Crystal record: CaY2Au2AgIn3 (Cm)

CaY2Au2AgIn3 was modelled from CaY2Au2AgIn3 (Amm2) by rearranging the Ca and Y atoms into a pattern of space group Cm.

We optimised the atoms and lattice with plane-wave r2SCAN in our DFT code, keeping the symmetry. We then ran the hybrid HSE06 (our DFT code) on the result. For comparison we relaxed it with PBEsol (our DFT code).

Computing times, on virtual CPUs of a shared AMD EPYC server
Method | k-points | One run
r2SCAN (our DFT code) | 5×5×5 | 3.9 min on 2 CPUs
r2SCAN (VASP) | 5×5×5 | not given
PBEsol (our DFT code) | 5×5×5 | 2.8 min on 2 CPUs
r2SCAN+rVV10+SOC (our DFT code) | 5×5×5 | 3 min on 8 CPUs
HSE06 (our DFT code) | 5×5×5 | 1.8 min on 16 CPUs
HISS (our DFT code) | 5×5×5 | 2.1 min on 16 CPUs
One run is the wall time to compute the 18-atom cell from scratch, at fixed geometry with those k-points, plus any analysis of its bands, orbitals and charges, which differs between methods.

HSE06 tends to make a metal's bands too wide and its moments too large, so a GGA is often nearer to measurement. The density of states is a broadened average over interpolated bands, and can be 20% or more from the value at the Fermi level itself. The k-mesh alone can make changes of about 3% in the density of states, so its trend here is hardly resolved.

The crystal is monoclinic (Cm). Its primitive cell in POSCAR format:
CaY2Au2AgIn3
1.0
7.806 0 0
0 0.0059 -7.8415
-3.903 6.7853 3.9157
Ca Y Ag In Au
2 4 2 6 4
Direct
0.0028 0.0027 0.0055
0.2009 0.5849 0.4019
0.4973 0.9951 0.9946
0.7058 0.5985 0.4116
0.7997 0.1833 0.5994
0.2926 0.1832 0.5851
0.0005 0.5869 0.0011
0.4981 0.5936 0.9962
0.258 0.3302 0.0014
0.7434 0.3302 0.0014
0.3827 0.8531 0.2608
0.8781 0.8531 0.2608
0.1178 0.5925 0.7375
0.6198 0.5925 0.7375
0.9004 0.2579 0.3363
0.4359 0.2579 0.3363
0.5794 0.9275 0.6662
0.0868 0.9275 0.6662

At 0 K, the machine-learned potential PET-MAD-S 1.6 finds no imaginary vibration at the zone centre.

Formation energy (eV/atom): r2SCAN gives −0.742, PBEsol gives −0.690
Volume per atom (Å³): r2SCAN gives 23.08, PBEsol gives 22.41
Density of states within 0.4 eV of E_F (states/eV per atom): r2SCAN gives 0.43, HSE06 gives 0.38, PBEsol gives 0.46

It has no band gap in r2SCAN. It has none in HSE06 or HISS either.